Relaxed structures: Ti3Nb3Al2C4

A uniaxial stress strained Ti3Nb3Al2C4 along [11-20]. Positive strain is tensile. The atoms and the rest of the lattice relaxed, so that the only stress is the imposed one.

Ti3Nb3Al2C4 (P3m1), relaxed in PBEsol (Quantum ESPRESSO):
{"group": "P3m1", "cell": {"a": 3.075, "c": 18.641}, "sites": [["Al", "1a", 0, 0, 0.2526], ["Al", "1a", 0, 0, 0.7493], ["C", "1b", "1/3", "2/3", 0.0681], ["C", "1b", "1/3", "2/3", 0.4297], ["C", "1c", "2/3", "1/3", 0.565], ["C", "1c", "2/3", "1/3", 0.9332], ["Nb", "1b", "1/3", "2/3", 0.6291], ["Nb", "1b", "1/3", "2/3", 0.8689], ["Nb", "1c", "2/3", "1/3", 0.1318], ["Ti", "1a", 0, 0, 0.0003], ["Ti", "1a", 0, 0, 0.4991], ["Ti", "1c", "2/3", "1/3", 0.3729]]}

Ti3Nb3Al2C4 (P3m1), -2% uniaxial strain along [11-20], relaxed in PBEsol (Quantum ESPRESSO):
{"group": "Cm", "cell": {"a": 5.343, "b": 3.013, "c": 18.757, "beta": 90.04}, "sites": [["Al", "2a", 0.0058, 0, 0.7474], ["Al", "2a", 0.4937, 0.5, 0.2507], ["C", "2a", 0.1668, 0.5, 0.932], ["C", "2a", 0.1678, 0.5, 0.5703], ["C", "2a", 0.3325, 0, 0.0666], ["C", "2a", 0.3333, 0, 0.4352], ["Nb", "2a", 0.1637, 0.5, 0.1312], ["Nb", "2a", 0.1644, 0.5, 0.3707], ["Nb", "2a", 0.3356, 0, 0.8679], ["Ti", "2a", 0.0008, 0, 0.5008], ["Ti", "2a", 0.3359, 0, 0.6274], ["Ti", "2a", 0.4997, 0.5, 0.9996]]}

Ti3Nb3Al2C4 (P3m1), -1% uniaxial strain along [11-20], relaxed in PBEsol (Quantum ESPRESSO):
{"group": "Cm", "cell": {"a": 5.335, "b": 3.044, "c": 18.699, "beta": 90.02}, "sites": [["Al", "2a", 0.0029, 0, 0.7474], ["Al", "2a", 0.4969, 0.5, 0.2507], ["C", "2a", 0.1667, 0.5, 0.932], ["C", "2a", 0.1672, 0.5, 0.5703], ["C", "2a", 0.333, 0, 0.0667], ["C", "2a", 0.3334, 0, 0.4351], ["Nb", "2a", 0.1653, 0.5, 0.1311], ["Nb", "2a", 0.1656, 0.5, 0.3708], ["Nb", "2a", 0.3344, 0, 0.868], ["Ti", "2a", 0.0004, 0, 0.5009], ["Ti", "2a", 0.3345, 0, 0.6272], ["Ti", "2a", 0.4998, 0.5, 0.9997]]}

Ti3Nb3Al2C4 (P3m1), +1% uniaxial strain along [11-20], relaxed in PBEsol (Quantum ESPRESSO):
{"group": "Cm", "cell": {"a": 5.317, "b": 3.106, "c": 18.585, "beta": 90.02}, "sites": [["Al", "2a", 0.0027, 0, 0.7475], ["Al", "2a", 0.497, 0.5, 0.2506], ["C", "2a", 0.1663, 0.5, 0.0669], ["C", "2a", 0.1668, 0.5, 0.4349], ["C", "2a", 0.3333, 0, 0.9318], ["C", "2a", 0.3339, 0, 0.5703], ["Nb", "2a", 0.1676, 0.5, 0.8684], ["Nb", "2a", 0.3321, 0, 0.131], ["Nb", "2a", 0.3324, 0, 0.371], ["Ti", "2a", 0.0004, 0, 0.5008], ["Ti", "2a", 0.1678, 0.5, 0.627], ["Ti", "2a", 0.4998, 0.5, 0.9998]]}

Ti3Nb3Al2C4 (P3m1), +2% uniaxial strain along [11-20], relaxed in PBEsol (Quantum ESPRESSO):
{"group": "Cm", "cell": {"a": 5.307, "b": 3.136, "c": 18.53, "beta": 90.04}, "sites": [["Al", "2a", 0.0054, 0, 0.7475], ["Al", "2a", 0.4941, 0.5, 0.2506], ["C", "2a", 0.1661, 0.5, 0.067], ["C", "2a", 0.1669, 0.5, 0.4347], ["C", "2a", 0.3332, 0, 0.9318], ["C", "2a", 0.3343, 0, 0.5703], ["Nb", "2a", 0.1684, 0.5, 0.8685], ["Nb", "2a", 0.331, 0, 0.1309], ["Nb", "2a", 0.3315, 0, 0.3711], ["Ti", "2a", 0.0007, 0, 0.5008], ["Ti", "2a", 0.1688, 0.5, 0.6269], ["Ti", "2a", 0.4997, 0.5, 0.9998]]}

Ti3Nb3Al2C4 (P3m1), +2% uniaxial strain along [11-20], other dimensions held, relaxed in PBEsol (Quantum ESPRESSO):
{"group": "Cm", "cell": {"a": 5.326, "b": 3.136, "c": 18.641, "beta": 90.0}, "sites": [["Al", "2a", 0.0044, 0, 0.2523], ["Al", "2a", 0.4952, 0.5, 0.7494], ["C", "2a", 0.1662, 0.5, 0.933], ["C", "2a", 0.1669, 0.5, 0.5653], ["C", "2a", 0.3332, 0, 0.068], ["C", "2a", 0.334, 0, 0.4299], ["Nb", "2a", 0.1682, 0.5, 0.131], ["Nb", "2a", 0.3313, 0, 0.8694], ["Nb", "2a", 0.3319, 0, 0.6286], ["Ti", "2a", 0.0006, 0, 0.4993], ["Ti", "2a", 0.1683, 0.5, 0.3735], ["Ti", "2a", 0.4997, 0.5, 0.0001]]}
